Relaxed structures: Mg2CdZnO4

Biaxial strain was applied to Mg2CdZnO4 in the (001) plane. Positive strain is tensile. Indices refer to the conventional cell of the ordered crystal (Pm). The atoms and the rest of the lattice relaxed, so that the only stress is the imposed one.

Mg2CdZnO4 (Pm), relaxed in PBEsol (VASP):
{"group": "Pm", "cell": {"a": 5.327, "b": 3.325, "c": 5.817, "beta": 90.41}, "sites": [["Cd", "1a", 0.4985, 0, 0.3399], ["Mg", "1a", 0.0012, 0, 0.6744], ["Mg", "1b", 0.5001, 0.5, 0.8326], ["O", "1a", 0.3731, 0, 0.6929], ["O", "1a", 0.915, 0, 0.3365], ["O", "1b", 0.3634, 0.5, 0.1389], ["O", "1b", 0.8742, 0.5, 0.8284], ["Zn", "1b", 0.9957, 0.5, 0.1564]]}

Mg2CdZnO4 (Pm), -2% biaxial strain in the (001) plane, relaxed in PBEsol (VASP):
{"group": "Pm", "cell": {"a": 5.22, "b": 3.258, "c": 5.948, "beta": 90.43}, "sites": [["Cd", "1a", 0.4931, 0, 0.3437], ["Mg", "1a", 0.9986, 0, 0.6719], ["Mg", "1b", 0.499, 0.5, 0.8348], ["O", "1a", 0.3755, 0, 0.6895], ["O", "1a", 0.918, 0, 0.34], ["O", "1b", 0.367, 0.5, 0.1348], ["O", "1b", 0.8774, 0.5, 0.8316], ["Zn", "1b", 0.9927, 0.5, 0.1538]]}

Mg2CdZnO4 (Pm), -1% biaxial strain in the (001) plane, relaxed in PBEsol (VASP):
{"group": "Pm", "cell": {"a": 5.273, "b": 3.291, "c": 5.882, "beta": 90.43}, "sites": [["Cd", "1a", 0.4959, 0, 0.3418], ["Mg", "1a", 0, 0, 0.6732], ["Mg", "1b", 0.4996, 0.5, 0.8337], ["O", "1a", 0.3742, 0, 0.6911], ["O", "1a", 0.9165, 0, 0.3383], ["O", "1b", 0.3651, 0.5, 0.1368], ["O", "1b", 0.8757, 0.5, 0.83], ["Zn", "1b", 0.9942, 0.5, 0.1552]]}

Mg2CdZnO4 (Pm), +1% biaxial strain in the (001) plane, relaxed in PBEsol (VASP):
{"group": "Pm", "cell": {"a": 5.38, "b": 3.358, "c": 5.754, "beta": 90.4}, "sites": [["Cd", "1a", 0.501, 0, 0.338], ["Mg", "1a", 0.0022, 0, 0.6755], ["Mg", "1b", 0.5004, 0.5, 0.8316], ["O", "1a", 0.372, 0, 0.6946], ["O", "1a", 0.9136, 0, 0.3346], ["O", "1b", 0.3619, 0.5, 0.1412], ["O", "1b", 0.8727, 0.5, 0.8269], ["Zn", "1b", 0.9973, 0.5, 0.1577]]}

Mg2CdZnO4 (Pm), +2% biaxial strain in the (001) plane, relaxed in PBEsol (VASP):
{"group": "Pm", "cell": {"a": 5.433, "b": 3.391, "c": 5.69, "beta": 90.4}, "sites": [["Cd", "1a", 0.5033, 0, 0.336], ["Mg", "1a", 0.0032, 0, 0.6766], ["Mg", "1b", 0.5006, 0.5, 0.8306], ["O", "1a", 0.371, 0, 0.6962], ["O", "1a", 0.9124, 0, 0.3326], ["O", "1b", 0.3606, 0.5, 0.1436], ["O", "1b", 0.8714, 0.5, 0.8254], ["Zn", "1b", 0.9987, 0.5, 0.159]]}

Mg2CdZnO4 (Pm), +2% biaxial strain in the (001) plane, other dimensions held, relaxed in PBEsol (VASP):
{"group": "Pm", "cell": {"a": 5.433, "b": 3.391, "c": 5.818, "beta": 90.42}, "sites": [["Cd", "1a", 0.5, 0, 0.3374], ["Mg", "1a", 0.0024, 0, 0.6752], ["Mg", "1b", 0.5002, 0.5, 0.8322], ["O", "1a", 0.3726, 0, 0.6937], ["O", "1a", 0.9124, 0, 0.3343], ["O", "1b", 0.3621, 0.5, 0.1415], ["O", "1b", 0.8732, 0.5, 0.8278], ["Zn", "1b", 0.9983, 0.5, 0.158]]}
